CdRhNiSn (F-43m)

CdRhNiSn was derived from MgRhNiIn (F-43m) by replacing Mg by Cd, then replacing In by Sn.

How was it computed?
r2SCAN: meta-GGA DFT (our DFT code), gave the structure
HSE06: hybrid DFT (our DFT code), relaxed for itself
PBEsol: plane-wave DFT (our DFT code), relaxed for itself

Computing times, on virtual CPUs of a shared AMD EPYC server
Method | k-points | One run
r2SCAN (our DFT code) | 10×10×10 | 32 s on 1 CPU
PBEsol (our DFT code) | 10×10×10 | 22 s on 1 CPU
rSCAN (GPAW) | 10×10×10 | not given
rMS-RPBEl (VASP) | 10×10×10 | not given
HSE06 (our DFT code) | 8×8×8 | 34 s on 4 CPUs
HISS (our DFT code) | 8×8×8 | 51 s on 4 CPUs
RPA@r2SCAN (VASP) | n/a | not given
PBEsol+DMFT (w2dynamics) | 16×16×16 | not given
One run is the wall time to compute the 4-atom cell from scratch, at fixed geometry with those k-points, plus any analysis of its bands, orbitals and charges, which differs between methods. The RPA's time for a cell covers about twenty starts of its program, on the primitive cell and several k-meshes, which count as one run. DMFT's k-points and times are for primitive cells, which can have fewer atoms, and one run covers its bands and all the iterations of its loop.

The properties listed below are for a state with no moment on Ni. The Fermi velocity is from interpolated bands, which at times puts it 10 to 20% too low. HSE06 tends to make a metal's bands too wide and its moments too large, so a GGA is often nearer to measurement. The density of states is a broadened average over interpolated bands, and can be 20% or more from the value at the Fermi level itself.

Where are the atoms?
data_CdRhNiSn
_symmetry_space_group_name_H-M 'F-43m'
_symmetry_Int_Tables_number 216
_cell_length_a 6.317
_cell_length_b 6.317
_cell_length_c 6.317
_cell_angle_alpha 90
_cell_angle_beta 90
_cell_angle_gamma 90
loop_
_atom_site_label
_atom_site_fract_x
_atom_site_fract_y
_atom_site_fract_z
Cd1 0 0 0
Ni1 0.25 0.25 0.25
Rh1 0.25 0.25 0.75
Sn1 0 0 0.5

What is known of its stability?
At 0 K, r2SCAN finds no imaginary vibration at the zone centre, though HSE06 finds almost no stiffness against one strain. The RPA's numerical error is about 5 meV per atom in a crystal with a clear gap and 15 in one without, or at times three times that, so it doesn't resolve smaller differences. Its formation energies count from magnetic elements whose own energies can be 0.1 to 0.2 eV per atom off. In RPA@r2SCAN (VASP), at the r2SCAN geometry, this crystal's formation energy from the elements is −0.227 eV/atom.

What does the calculation predict?
Formation energy (eV/atom): r2SCAN gives −0.169, HSE06 gives −0.296, PBEsol gives −0.201
Volume per atom (Å³): r2SCAN gives 15.75, HSE06 gives 15.70, PBEsol gives 15.50
Bulk modulus (GPa): PBEsol gives 159
Density of states at E_F (states/eV per atom): r2SCAN gives 0.63, HSE06 gives 0.44, PBEsol gives 0.66
Highest phonon at Γ (cm⁻¹): r2SCAN gives 179, HSE06 gives 180, PBEsol gives 184
Mean Fermi velocity (10⁵ m/s): r2SCAN gives 5.4, HSE06 gives 7.8, PBEsol gives 5.2

It has no band gap in r2SCAN, and the states at the Fermi level are mainly Ni d and Rh d. It has none in HSE06 or HISS either. Dynamical mean-field theory (PBEsol+DMFT in w2dynamics; U = 8.5 eV and J = 0.93 eV on Ni d; U = 4.5 eV and J = 0.67 eV on Rh d) describes the paramagnet at 600 K. Such results depend on U and J. The paramagnet is a Fermi liquid. It has a mass enhancement of 1.2 and no large unscreened d moment.